Relaxed structures: Ta2SiS2

Biaxial strain was applied to Ta2SiS2 in the (0001) plane. Positive strain is tensile. Indices refer to the conventional cell of the ordered crystal (R-3m). The atoms and the rest of the lattice relaxed, so that the only stress is the imposed one.

Ta2SiS2 (R-3m), -0.5% biaxial strain in the (0001) plane, relaxed in PBE+D3(BJ) (VASP):
{"group": "R-3m", "cell": {"a": 3.486, "c": 25.772}, "sites": [["S", "6c", 0, 0, 0.2185], ["Si", "3a", 0, 0, 0], ["Ta", "6c", 0, 0, 0.3902]]}

Ta2SiS2 (R-3m), -1% biaxial strain in the (0001) plane, relaxed in PBE+D3(BJ) (VASP):
{"group": "R-3m", "cell": {"a": 3.468, "c": 25.879}, "sites": [["S", "6c", 0, 0, 0.2183], ["Si", "3a", 0, 0, 0], ["Ta", "6c", 0, 0, 0.3903]]}

Ta2SiS2 (R-3m), -1.5% biaxial strain in the (0001) plane, relaxed in PBE+D3(BJ) (VASP):
{"group": "R-3m", "cell": {"a": 3.451, "c": 26.002}, "sites": [["S", "6c", 0, 0, 0.2181], ["Si", "3a", 0, 0, 0], ["Ta", "6c", 0, 0, 0.3906]]}

Ta2SiS2 (R-3m), -1.5% biaxial strain in the (0001) plane, other dimensions held, relaxed in PBE+D3(BJ) (VASP):
{"group": "R-3m", "cell": {"a": 3.451, "c": 25.658}, "sites": [["S", "6c", 0, 0, 0.217], ["Si", "3a", 0, 0, 0], ["Ta", "6c", 0, 0, 0.3909]]}
